Relaxed structures: Pb2SnTiO6

In Pb2SnTiO6, one Pb atom in 6 (site 2 of 2) was replaced by In, Sb or Bi. All runs used one cell of 30 atoms, in which the atoms and the lattice relaxed.

Pb2SnTiO6 (R3m), relaxed in r2SCAN (VASP):
{"group": "R3m", "cell": {"a": 5.687, "c": 14.022}, "sites": [["O", "9b", 0.0013, 0.5006, 0.7523], ["O", "9b", 0.0186, 0.5093, 0.2498], ["Pb", "3a", 0, 0, 0.2258], ["Pb", "3a", 0, 0, 0.7207], ["Sn", "3a", 0, 0, 0.9908], ["Ti", "3a", 0, 0, 0.4888]]}

In substituting for Pb (site 2 of 2) in Pb2SnTiO6 (R3m), 1 in 6, spin-polarized, relaxed in r2SCAN (VASP):
30
Lattice="-2.8439 4.9258 0 2.8439 4.9258 0 0 0 -14.0451" pbc="T T T"
Sn 0 0 -13.891
O 0 1.747 -12.895
O -1.331 4.052 -12.895
O 1.331 4.052 -12.895
Pb 0 6.568 -12.517
Ti 0 3.284 -11.539
O 0 4.927 -10.57
O -1.421 7.388 -10.57
O 1.421 7.388 -10.57
In 0 0 -9.898
Sn 0 6.568 -9.27
O -1.512 5.694 -8.231
O 1.512 5.694 -8.231
O 0 8.314 -8.231
Pb 0 3.284 -7.892
Ti 0 0 -6.819
O 0 1.65 -5.9
O -1.415 4.101 -5.9
O 1.415 4.101 -5.9
Pb 0 6.568 -5.409
Sn 0 3.284 -4.552
O 0 5.022 -3.529
O -1.338 7.34 -3.529
O 1.338 7.34 -3.529
Pb 0 0 -3.136
Ti 0 6.568 -2.166
O -1.43 5.742 -1.214
O 1.43 5.742 -1.214
O 0 8.219 -1.214
Pb 0 3.284 -0.736

In substituting for Pb (site 2 of 2) in Pb2SnTiO6 (R3m), 1 in 6, spin-polarized, relaxed in PBEsol (VASP) (doubtful):
30
Lattice="-2.8306 4.9028 0 2.8306 4.9028 0 0 0 -14.0128" pbc="T T T"
Sn 0 0 -13.861
O 0 1.744 -12.858
O -1.32 4.031 -12.858
O 1.32 4.031 -12.858
Pb 0 6.537 -12.493
Ti 0 3.269 -11.518
O 0 4.905 -10.546
O -1.414 7.353 -10.546
O 1.414 7.353 -10.546
In 0 0 -9.919
Sn 0 6.537 -9.235
O -1.509 5.666 -8.2
O 1.509 5.666 -8.2
O 0 8.279 -8.2
Pb 0 3.269 -7.871
Ti 0 0 -6.816
O 0 1.642 -5.887
O -1.409 4.082 -5.887
O 1.409 4.082 -5.887
Pb 0 6.537 -5.408
Sn 0 3.269 -4.541
O 0 5.003 -3.51
O -1.329 7.304 -3.51
O 1.329 7.304 -3.51
Pb 0 0 -3.14
Ti 0 6.537 -2.163
O -1.422 5.716 -1.21
O 1.422 5.716 -1.21
O 0 8.179 -1.21
Pb 0 3.269 -0.752

Sb substituting for Pb (site 2 of 2) in Pb2SnTiO6 (R3m), 1 in 6, spin-polarized, relaxed in r2SCAN (VASP):
30
Lattice="-2.8663 4.9646 0 2.8663 4.9646 0 0 0 -14.1489" pbc="T T T"
Sn 0 0 -13.991
O 0 1.765 -13.02
O -1.338 4.082 -13.02
O 1.338 4.082 -13.02
Pb 0 6.62 -12.663
Ti 0 3.31 -11.647
O 0 4.969 -10.707
O -1.429 7.445 -10.707
O 1.429 7.445 -10.707
Sb 0 0 -9.755
Sn 0 6.62 -9.452
O -1.54 5.73 -8.393
O 1.54 5.73 -8.393
O 0 8.398 -8.393
Pb 0 3.31 -7.809
Ti 0 0 -6.714
O 0 1.731 -5.952
O -1.367 4.099 -5.952
O 1.367 4.099 -5.952
Pb 0 6.62 -5.355
Sn 0 3.31 -4.535
O 0 5.072 -3.543
O -1.34 7.393 -3.543
O 1.34 7.393 -3.543
Pb 0 0 -3.121
Ti 0 6.62 -2.141
O -1.447 5.784 -1.224
O 1.447 5.784 -1.224
O 0 8.29 -1.224
Pb 0 3.31 -0.726

Sb substituting for Pb (site 2 of 2) in Pb2SnTiO6 (R3m), 1 in 6, spin-polarized, relaxed in PBEsol (VASP):
30
Lattice="-2.8579 4.95 0 2.8579 4.95 0 0 0 -14.0645" pbc="T T T"
Sn 0 0 -13.899
O 0 1.765 -12.925
O -1.329 4.067 -12.925
O 1.329 4.067 -12.925
Pb 0 6.6 -12.575
Ti 0 3.3 -11.565
O 0 4.953 -10.623
O -1.426 7.423 -10.623
O 1.426 7.423 -10.623
Sb 0 0 -9.756
Sn 0 6.6 -9.351
O -1.561 5.699 -8.316
O 1.561 5.699 -8.316
O 0 8.403 -8.316
Pb 0 3.3 -7.837
Ti 0 0 -6.698
O 0 1.697 -5.939
O -1.389 4.102 -5.939
O 1.389 4.102 -5.939
Pb 0 6.6 -5.332
Sn 0 3.3 -4.511
O 0 5.066 -3.534
O -1.328 7.367 -3.534
O 1.328 7.367 -3.534
Pb 0 0 -3.106
Ti 0 6.6 -2.117
O -1.444 5.766 -1.221
O 1.444 5.766 -1.221
O 0 8.267 -1.221
Pb 0 3.3 -0.721

Bi substituting for Pb (site 2 of 2) in Pb2SnTiO6 (R3m), 1 in 6, spin-polarized, relaxed in r2SCAN (VASP):
30
Lattice="-2.8625 4.958 0 2.8625 4.958 0 0 0 -14.0895" pbc="T T T"
Sn 0 0 -13.948
O 0 1.749 -12.929
O -1.348 4.083 -12.929
O 1.348 4.083 -12.929
Pb 0 6.611 -12.6
Ti 0 3.305 -11.607
O 0 4.968 -10.634
O -1.423 7.432 -10.634
O 1.423 7.432 -10.634
Bi 0 0 -9.916
Sn 0 6.611 -9.334
O -1.535 5.725 -8.321
O 1.535 5.725 -8.321
O 0 8.383 -8.321
Pb 0 3.305 -7.813
Ti 0 0 -6.754
O 0 1.707 -5.926
O -1.385 4.105 -5.926
O 1.385 4.105 -5.926
Pb 0 6.611 -5.364
Sn 0 3.305 -4.534
O 0 5.06 -3.523
O -1.343 7.386 -3.523
O 1.343 7.386 -3.523
Pb 0 0 -3.135
Ti 0 6.611 -2.149
O -1.445 5.776 -1.21
O 1.445 5.776 -1.21
O 0 8.279 -1.21
Pb 0 3.305 -0.742

Bi substituting for Pb (site 2 of 2) in Pb2SnTiO6 (R3m), 1 in 6, spin-polarized, relaxed in PBEsol (VASP):
30
Lattice="-2.8517 4.9394 0 2.8517 4.9394 0 0 0 -14.0253" pbc="T T T"
Sn 0 0 -13.878
O 0 1.747 -12.856
O -1.339 4.066 -12.856
O 1.339 4.066 -12.856
Pb 0 6.586 -12.532
Ti 0 3.293 -11.543
O 0 4.948 -10.572
O -1.418 7.405 -10.572
O 1.418 7.405 -10.572
Bi 0 0 -9.928
Sn 0 6.586 -9.26
O -1.546 5.693 -8.264
O 1.546 5.693 -8.264
O 0 8.371 -8.264
Pb 0 3.293 -7.831
Ti 0 0 -6.736
O 0 1.68 -5.911
O -1.396 4.099 -5.911
O 1.396 4.099 -5.911
Pb 0 6.586 -5.347
Sn 0 3.293 -4.516
O 0 5.049 -3.513
O -1.331 7.354 -3.513
O 1.331 7.354 -3.513
Pb 0 0 -3.125
Ti 0 6.586 -2.132
O -1.44 5.754 -1.207
O 1.44 5.754 -1.207
O 0 8.249 -1.207
Pb 0 3.293 -0.739
